Tetragonal Rb2CdI4 from first principles

This crystal was modelled from Rb2CdCl4 (I4/mmm) by replacing Cl by I.

The geometry is from PBEsol (GPAW, 550 eV cutoff) under symmetry constraints. Single-point runs followed with the hybrid B3LYP (VASP). Values from the machine-learned potential PET-MAD-S 1.6 and MS2 (VASP) follow a separate relaxation.

Computing times, on virtual CPUs of a shared server
Method | k-points | One run
PBEsol (GPAW) | 5×5×5 | 5.4 min on 2 CPUs
MS2 (VASP) | 5×5×5 | not given
B3LYP (VASP) | 3×3×3 | not given
PET-MAD-S 1.6 | n/a | under 1 s on 1 CPU
One run is the wall time to compute the 7-atom cell from scratch, at fixed geometry with those k-points, plus any analysis of its bands, orbitals and charges, which differs between methods.

A machine-learned potential finds that this structure, once disturbed, distorts and gains at least 12 meV per atom. The B3LYP k-mesh misses a band edge, which was reached by a step of 0.14 eV along the PBEsol bands. Spin-orbit coupling is left out of the properties listed below, though the crystal holds I. The formation energy's elemental references include the I2 molecule.

The crystal is tetragonal, I4/mmm (No. 139), with a = 5.897 Å, c = 17.863 Å. Its sites are I 4c (0, 1/2, 0), 4e (0, 0, 0.1630); Rb 4e (0, 0, 0.3650); Cd 2a (0, 0, 0). Cd has 6 I at 2.91 to 2.95 Å.

Band gap (eV): PBEsol gives 1.63, B3LYP gives 2.91, MS2 gives 1.92
Formation energy (eV/atom): PBEsol gives −1.255, PET-MAD-S 1.6 gives −1.412, MS2 gives −1.240
Volume per atom (Å³): PBEsol gives 44.37, PET-MAD-S 1.6 gives 45.87, MS2 gives 45.96
Bulk modulus (GPa): PET-MAD-S 1.6 gives 13
Harmonic-mean electron mass (m_e): PBEsol gives 0.457, MS2 gives 0.506
Harmonic-mean hole mass (m_e): PBEsol gives 1.38, MS2 gives 0.57

In PBEsol the gap is indirect; the valence edge is mainly I p; the conduction edge is mainly Cd s and I p.

At 0 K, PET-MAD-S 1.6 finds a vibration that is very soft or unstable.